Relaxed structures: Ca2Cu3

In Ca2Cu3, every Cu atom was replaced by Li, Ag or Au. Each began in the structure of Ca2Cu3, and the atoms and the lattice relaxed within its symmetry.

Ca2Cu3 (P-3m1), relaxed in PBEsol (our DFT code):
{"group": "P-3m1", "cell": {"a": 4.103, "c": 7.858}, "sites": [["Ca", "2d", "1/3", "2/3", 0.2933], ["Cu", "1a", 0, 0, 0], ["Cu", "2d", "1/3", "2/3", 0.9404]]}

Ca2Cu3 (P-3m1), relaxed in r2SCAN+SOC (our DFT code):
{"group": "P-3m1", "cell": {"a": 4.118, "c": 8.052}, "sites": [["Ca", "2d", "1/3", "2/3", 0.2915], ["Cu", "1a", 0, 0, 0], ["Cu", "2d", "1/3", "2/3", 0.943]]}

Ca2Cu3 (P-3m1), relaxed in MS1 (VASP):
{"group": "P-3m1", "cell": {"a": 4.114, "c": 8.129}, "sites": [["Ca", "2d", "1/3", "2/3", 0.2924], ["Cu", "1a", 0, 0, 0], ["Cu", "2d", "1/3", "2/3", 0.9455]]}

Ca2Cu3 (P-3m1), relaxed in HSE06 (our DFT code):
{"group": "P-3m1", "cell": {"a": 4.185, "c": 8.088}, "sites": [["Ca", "2d", "1/3", "2/3", 0.294], ["Cu", "1a", 0, 0, 0], ["Cu", "2d", "1/3", "2/3", 0.9406]]}

Ca2Cu3 (P-3m1), relaxed in HISS (our DFT code):
{"group": "P-3m1", "cell": {"a": 4.193, "c": 8.119}, "sites": [["Ca", "2d", "1/3", "2/3", 0.2936], ["Cu", "1a", 0, 0, 0], ["Cu", "2d", "1/3", "2/3", 0.9418]]}

Ca2Cu3 (P-3m1), relaxed in WC (SIESTA):
{"group": "P-3m1", "cell": {"a": 4.091, "c": 7.842}, "sites": [["Ca", "2d", "1/3", "2/3", 0.2967], ["Cu", "1a", 0, 0, 0], ["Cu", "2d", "1/3", "2/3", 0.9383]]}

Ca2Li3 (P-3m1), unstable to distortion according to a learned potential, relaxed in PBEsol (our DFT code):
{"group": "P-3m1", "cell": {"a": 4.574, "c": 8.3}, "sites": [["Ca", "2d", "1/3", "2/3", 0.3276], ["Li", "1a", 0, 0, 0], ["Li", "2d", "1/3", "2/3", 0.9081]]}

Ca2Li3 (P-3m1), unstable to distortion according to a learned potential, relaxed in r2SCAN+SOC (our DFT code):
{"group": "P-3m1", "cell": {"a": 4.612, "c": 8.493}, "sites": [["Ca", "2d", "1/3", "2/3", 0.327], ["Li", "1a", 0, 0, 0], ["Li", "2d", "1/3", "2/3", 0.9092]]}

Ca2Li3 (P-3m1), unstable to distortion according to a learned potential, relaxed in MS1 (VASP):
{"group": "P-3m1", "cell": {"a": 4.587, "c": 8.571}, "sites": [["Ca", "2d", "1/3", "2/3", 0.3283], ["Li", "1a", 0, 0, 0], ["Li", "2d", "1/3", "2/3", 0.9075]]}

Ca2Li3 (P-3m1), unstable to distortion according to a learned potential, relaxed in HSE06 (our DFT code):
{"group": "P-3m1", "cell": {"a": 4.524, "c": 8.841}, "sites": [["Ca", "2d", "1/3", "2/3", 0.3265], ["Li", "1a", 0, 0, 0], ["Li", "2d", "1/3", "2/3", 0.9099]]}

Ca2Li3 (P-3m1), unstable to distortion according to a learned potential, relaxed in HISS (our DFT code):
{"group": "P-3m1", "cell": {"a": 4.551, "c": 8.913}, "sites": [["Ca", "2d", "1/3", "2/3", 0.3267], ["Li", "1a", 0, 0, 0], ["Li", "2d", "1/3", "2/3", 0.9097]]}

Ca2Li3 (P-3m1), unstable to distortion according to a learned potential, relaxed in WC (SIESTA):
{"group": "P-3m1", "cell": {"a": 4.518, "c": 8.233}, "sites": [["Ca", "2d", "1/3", "2/3", 0.3287], ["Li", "1a", 0, 0, 0], ["Li", "2d", "1/3", "2/3", 0.9063]]}

Ca2Ag3 (P-3m1), relaxed in PBEsol (our DFT code):
{"group": "P-3m1", "cell": {"a": 4.685, "c": 6.672}, "sites": [["Ag", "1a", 0, 0, 0], ["Ag", "2d", "1/3", "2/3", 0.8674], ["Ca", "2d", "1/3", "2/3", 0.315]]}

Ca2Ag3 (P-3m1), relaxed in r2SCAN+SOC (our DFT code):
{"group": "P-3m1", "cell": {"a": 4.757, "c": 6.667}, "sites": [["Ag", "1a", 0, 0, 0], ["Ag", "2d", "1/3", "2/3", 0.858], ["Ca", "2d", "1/3", "2/3", 0.3138]]}

Ca2Ag3 (P-3m1), relaxed in HSE06 (our DFT code):
{"group": "P-3m1", "cell": {"a": 4.829, "c": 6.745}, "sites": [["Ag", "1a", 0, 0, 0], ["Ag", "2d", "1/3", "2/3", 0.8637], ["Ca", "2d", "1/3", "2/3", 0.3142]]}

Ca2Ag3 (P-3m1), relaxed in HISS (our DFT code):
{"group": "P-3m1", "cell": {"a": 4.828, "c": 6.837}, "sites": [["Ag", "1a", 0, 0, 0], ["Ag", "2d", "1/3", "2/3", 0.8693], ["Ca", "2d", "1/3", "2/3", 0.3131]]}

Ca2Ag3 (P-3m1), relaxed in WC (SIESTA):
{"group": "P-3m1", "cell": {"a": 4.705, "c": 6.569}, "sites": [["Ag", "1a", 0, 0, 0], ["Ag", "2d", "1/3", "2/3", 0.8628], ["Ca", "2d", "1/3", "2/3", 0.3183]]}

Ca2Au3 (P-3m1), unstable to distortion according to a learned potential, relaxed in PBEsol (our DFT code):
{"group": "P-3m1", "cell": {"a": 4.806, "c": 6.055}, "sites": [["Au", "1a", 0, 0, 0], ["Au", "2d", "1/3", "2/3", 0.8114], ["Ca", "2d", "1/3", "2/3", 0.3019]]}

Ca2Au3 (P-3m1), unstable to distortion according to a learned potential, relaxed in r2SCAN+SOC (our DFT code):
{"group": "P-3m1", "cell": {"a": 4.862, "c": 6.091}, "sites": [["Au", "1a", 0, 0, 0], ["Au", "2d", "1/3", "2/3", 0.8032], ["Ca", "2d", "1/3", "2/3", 0.2973]]}

Ca2Au3 (P-3m1), unstable to distortion according to a learned potential, relaxed in MS1 (VASP):
{"group": "P-3m1", "cell": {"a": 4.871, "c": 6.142}, "sites": [["Au", "1a", 0, 0, 0], ["Au", "2d", "1/3", "2/3", 0.8098], ["Ca", "2d", "1/3", "2/3", 0.2983]]}

Ca2Au3 (P-3m1), unstable to distortion according to a learned potential, relaxed in HSE06 (our DFT code):
{"group": "P-3m1", "cell": {"a": 4.933, "c": 6.115}, "sites": [["Au", "1a", 0, 0, 0], ["Au", "2d", "1/3", "2/3", 0.8018], ["Ca", "2d", "1/3", "2/3", 0.2949]]}

Ca2Au3 (P-3m1), unstable to distortion according to a learned potential, relaxed in HISS (our DFT code):
{"group": "P-3m1", "cell": {"a": 4.926, "c": 6.138}, "sites": [["Au", "1a", 0, 0, 0], ["Au", "2d", "1/3", "2/3", 0.8069], ["Ca", "2d", "1/3", "2/3", 0.2975]]}

Ca2Au3 (P-3m1), unstable to distortion according to a learned potential, relaxed in WC (SIESTA):
{"group": "P-3m1", "cell": {"a": 4.783, "c": 6.063}, "sites": [["Au", "1a", 0, 0, 0], ["Au", "2d", "1/3", "2/3", 0.8251], ["Ca", "2d", "1/3", "2/3", 0.3112]]}

Ca2Au3 (P-3m1), held on the lattice of Ca2Cu3, relaxed in r2SCAN (our DFT code):
{"group": "P-3m1", "cell": {"a": 4.118, "c": 8.052}, "sites": [["Au", "1a", 0, 0, 0], ["Au", "2d", "1/3", "2/3", 0.8367], ["Ca", "2d", "1/3", "2/3", 0.3354]]}

Ca2Au3 (P-3m1), held on the lattice of Ca2Cu3, relaxed in PBEsol (our DFT code):
{"group": "P-3m1", "cell": {"a": 4.103, "c": 7.854}, "sites": [["Au", "1a", 0, 0, 0], ["Au", "2d", "1/3", "2/3", 0.8401], ["Ca", "2d", "1/3", "2/3", 0.3346]]}

Ca2Au3 (P-3m1), held on the lattice of Ca2Cu3, relaxed in r2SCAN+SOC (our DFT code):
{"group": "P-3m1", "cell": {"a": 4.118, "c": 8.052}, "sites": [["Au", "1a", 0, 0, 0], ["Au", "2d", "1/3", "2/3", 0.8408], ["Ca", "2d", "1/3", "2/3", 0.3327]]}

Ca2Au3 (P-3m1), held on the lattice of Ca2Cu3, relaxed in MS1 (VASP):
{"group": "P-3m1", "cell": {"a": 4.115, "c": 8.115}, "sites": [["Au", "1a", 0, 0, 0], ["Au", "2d", "1/3", "2/3", 0.8569], ["Ca", "2d", "1/3", "2/3", 0.3258]]}

Ca2Au3 (P-3m1), held on the lattice of Ca2Cu3, relaxed in HSE06 (our DFT code):
{"group": "P-3m1", "cell": {"a": 4.185, "c": 8.086}, "sites": [["Au", "1a", 0, 0, 0], ["Au", "2d", "1/3", "2/3", 0.8488], ["Ca", "2d", "1/3", "2/3", 0.3263]]}

Ca2Au3 (P-3m1), held on the lattice of Ca2Cu3, relaxed in HISS (our DFT code):
{"group": "P-3m1", "cell": {"a": 4.193, "c": 8.119}, "sites": [["Au", "1a", 0, 0, 0], ["Au", "2d", "1/3", "2/3", 0.8519], ["Ca", "2d", "1/3", "2/3", 0.3241]]}

Ca2Au3 (P-3m1), held on the lattice of Ca2Cu3, relaxed in WC (SIESTA):
{"group": "P-3m1", "cell": {"a": 4.091, "c": 7.839}, "sites": [["Au", "1a", 0, 0, 0], ["Au", "2d", "1/3", "2/3", 0.8394], ["Ca", "2d", "1/3", "2/3", 0.3391]]}
